Relaxed structures: Pb3Hf2TiO9

Hydrostatic pressure was applied to Pb3Hf2TiO9. The atoms and the lattice relaxed at each pressure.

Pb3Hf2TiO9 (P4/mmm), unstable to distortion according to a learned potential, relaxed in MS2 (VASP):
{"group": "P4/mmm", "cell": {"a": 4.054, "c": 12.096}, "sites": [["Hf", "2h", 0.5, 0.5, 0.1698], ["O", "1c", 0.5, 0.5, 0], ["O", "2e", 0, 0.5, 0.5], ["O", "2h", 0.5, 0.5, 0.3419], ["O", "4i", 0, 0.5, 0.1701], ["Pb", "1a", 0, 0, 0], ["Pb", "2g", 0, 0, 0.3435], ["Ti", "1d", 0.5, 0.5, 0.5]]}

Pb3Hf2TiO9 (P4/mmm), at 4 GPa, relaxed in PBE (VASP):
{"group": "P4/mmm", "cell": {"a": 4.077, "c": 12.129}, "sites": [["Hf", "2h", 0.5, 0.5, 0.1701], ["O", "1c", 0.5, 0.5, 0], ["O", "2e", 0, 0.5, 0.5], ["O", "2h", 0.5, 0.5, 0.3424], ["O", "4i", 0, 0.5, 0.1704], ["Pb", "1a", 0, 0, 0], ["Pb", "2g", 0, 0, 0.3437], ["Ti", "1d", 0.5, 0.5, 0.5]]}

Pb3Hf2TiO9 (P4/mmm), at 4 GPa, relaxed in MS2 (VASP):
{"group": "P4/mmm", "cell": {"a": 4.026, "c": 12.014}, "sites": [["Hf", "2h", 0.5, 0.5, 0.1699], ["O", "1c", 0.5, 0.5, 0], ["O", "2e", 0, 0.5, 0.5], ["O", "2h", 0.5, 0.5, 0.3417], ["O", "4i", 0, 0.5, 0.1701], ["Pb", "1a", 0, 0, 0], ["Pb", "2g", 0, 0, 0.3431], ["Ti", "1d", 0.5, 0.5, 0.5]]}

Pb3Hf2TiO9 (P4/mmm), at 8 GPa, relaxed in PBE (VASP):
{"group": "P4/mmm", "cell": {"a": 4.049, "c": 12.047}, "sites": [["Hf", "2h", 0.5, 0.5, 0.1702], ["O", "1c", 0.5, 0.5, 0], ["O", "2e", 0, 0.5, 0.5], ["O", "2h", 0.5, 0.5, 0.3423], ["O", "4i", 0, 0.5, 0.1704], ["Pb", "1a", 0, 0, 0], ["Pb", "2g", 0, 0, 0.3433], ["Ti", "1d", 0.5, 0.5, 0.5]]}

Pb3Hf2TiO9 (P4/mmm), at 8 GPa, relaxed in MS2 (VASP):
{"group": "P4/mmm", "cell": {"a": 4.001, "c": 11.94}, "sites": [["Hf", "2h", 0.5, 0.5, 0.1699], ["O", "1c", 0.5, 0.5, 0], ["O", "2e", 0, 0.5, 0.5], ["O", "2h", 0.5, 0.5, 0.3416], ["O", "4i", 0, 0.5, 0.1702], ["Pb", "1a", 0, 0, 0], ["Pb", "2g", 0, 0, 0.3427], ["Ti", "1d", 0.5, 0.5, 0.5]]}

Pb3Hf2TiO9 (P4/mmm), at 12 GPa, relaxed in PBE (VASP):
{"group": "P4/mmm", "cell": {"a": 4.023, "c": 11.972}, "sites": [["Hf", "2h", 0.5, 0.5, 0.1702], ["O", "1c", 0.5, 0.5, 0], ["O", "2e", 0, 0.5, 0.5], ["O", "2h", 0.5, 0.5, 0.3422], ["O", "4i", 0, 0.5, 0.1704], ["Pb", "1a", 0, 0, 0], ["Pb", "2g", 0, 0, 0.343], ["Ti", "1d", 0.5, 0.5, 0.5]]}

Pb3Hf2TiO9 (P4/mmm), at 12 GPa, relaxed in MS2 (VASP):
{"group": "P4/mmm", "cell": {"a": 3.978, "c": 11.871}, "sites": [["Hf", "2h", 0.5, 0.5, 0.1699], ["O", "1c", 0.5, 0.5, 0], ["O", "2e", 0, 0.5, 0.5], ["O", "2h", 0.5, 0.5, 0.3415], ["O", "4i", 0, 0.5, 0.1702], ["Pb", "1a", 0, 0, 0], ["Pb", "2g", 0, 0, 0.3424], ["Ti", "1d", 0.5, 0.5, 0.5]]}
